Computed properties of Mo3TiTe8 (C2/m)

Mo3TiTe8 was derived from Zr3TiTe8 (C2/m; itself made from ZrTe2 by substitution) by replacing Zr by Mo.

The geometry is from rev-vdW-DF2 (VASP, 450 eV cutoff) under symmetry constraints. Single-point runs followed with r2SCAN+rVV10 (VASP).

Computing times, on virtual CPUs of a shared Intel Xeon server
Method | k-points | One run
rev-vdW-DF2 (VASP) | 9×5×9 | 2.7 min on 16 CPUs
r2SCAN+rVV10 (VASP) | 9×5×9 | 11 min on 6 CPUs
One run is the wall time to compute the 12-atom cell from scratch, at fixed geometry with those k-points, plus any analysis of its bands, orbitals and charges, which differs between methods.

A machine-learned potential finds that this structure, once disturbed, distorts and gains at least 18 meV per atom. The density of states is a broadened average over interpolated bands, and can be 20% or more from the value at the Fermi level itself.

The crystal is monoclinic (C2/m). Its primitive cell in extended XYZ format, in Å:
12
Lattice="0 3.5664 0 -1.545 0 6.1351 14.1422 -1.7832 0.2228" pbc="T T T"
Ti 0 0 0
Mo 5.927 1.783 4.265
Mo 6.671 0 2.093
Mo -0.773 1.783 3.068
Te 11.12 0 4.908
Te 8.399 1.783 3.167
Te 11.894 1.783 1.803
Te 7.052 0 6.15
Te 4.198 0 3.19
Te 1.477 1.783 1.45
Te 5.545 1.783 0.208
Te 0.704 0 4.555

Method | Formation energy (eV/atom) | Volume per atom (Å³) | Density of states within 0.4 eV of E_F (states/eV per atom)
rev-vdW-DF2 | −0.300 | 25.89 | 0.53
r2SCAN+rVV10 | n/a | n/a | 0.46

It has no band gap in rev-vdW-DF2, and the states at the Fermi level are mainly Mo d and Te p.